Computed properties of VW3N4 (Imm2)

The starting structure is that of WN (P-6m2), with 1/4 of the W replaced by V in one ordered arrangement.

Method
Structure relaxed by r2SCAN in our DFT code. Also run on that structure: the hybrid HSE06 (our DFT code). Relaxed separately: PBEsol (our DFT code) and the machine-learned potential SevenNet-l3i5.

Computing times, on virtual CPUs of a shared AMD EPYC server
Method | k-points | One run
r2SCAN (our DFT code) | 13×13×13 | 1.9 min on 2 CPUs
r2SCAN (VASP) | 13×13×13 | not given
PBEsol (our DFT code) | 13×13×13 | 2.6 min on 1 CPU
r2SCAN-L (VASP) | 13×13×13 | not given
r2SCAN+SOC (our DFT code) | 13×13×13 | 2 min on 6 CPUs
OFR2 (VASP) | 13×13×13 | not given
HSE06 (our DFT code) | 12×12×12 | 2.4 min on 16 CPUs
SevenNet-l3i5 | n/a | under 1 s on 1 CPU
PBEsol+DMFT (w2dynamics) | 12×12×12 | not given
One run is the wall time to compute the 8-atom cell from scratch, at fixed geometry with those k-points, plus any analysis of its bands, orbitals and charges, which differs between methods. DMFT's k-points and times are for primitive cells, which can have fewer atoms, and one run covers its bands and all the iterations of its loop.

HSE06 tends to make a metal's bands too wide and its moments too large, so a GGA is often nearer to measurement. The density of states is a broadened average over interpolated bands, and can be 20% or more from the value at the Fermi level itself.

Structure
The crystal is orthorhombic (Imm2). Its primitive cell in fractional coordinates:
a, b, c = 2.84, 4.907, 6.298 Å; α, β, γ = 67.07°, 103.03°, 90°
N 0.6233 0.0456 0.2465
N 0.1238 0.5414 0.2476
N 0.3767 0.2921 0.7535
N 0.8762 0.789 0.7524
V 0.5 0.4983 0
W 0.2526 0.7476 0.5052
W 0.7474 0.2527 0.4948
W 0 0 0

Stability
At 0 K, PBEsol finds no imaginary vibration at the zone centre, though SevenNet-l3i5 finds a vibration that is very soft or unstable.

Properties
Property | r2SCAN | HSE06 | PBEsol | SevenNet-l3i5
Formation energy (eV/atom) | −0.513 | n/a | −0.606 | −0.405
Volume per atom (Å³) | 9.80 | n/a | 9.67 | 10.09
Bulk modulus (GPa) | n/a | n/a | 392 | 289
Density of states at E_F (states/eV per atom) | 0.50 | 0.42 | 0.49 | n/a
Shear modulus (GPa) | n/a | n/a | 217 | 91
Debye temperature from elasticity (K) | n/a | n/a | 610 | 401
Highest phonon at Γ (cm⁻¹) | n/a | n/a | 625 | 568

It has no band gap in r2SCAN, and the states at the Fermi level are mainly W d and V d. It has none in HSE06 either. Dynamical mean-field theory (PBEsol+DMFT in w2dynamics; U = 5.8 eV and J = 0.64 eV on V d; a static U of 6 eV on N p) describes the paramagnet at 600 K. Such results depend on U and J, and some true Mott insulators stay metals. The paramagnet is a Fermi liquid. It has a mass enhancement of 1.1 and no large unscreened d moment.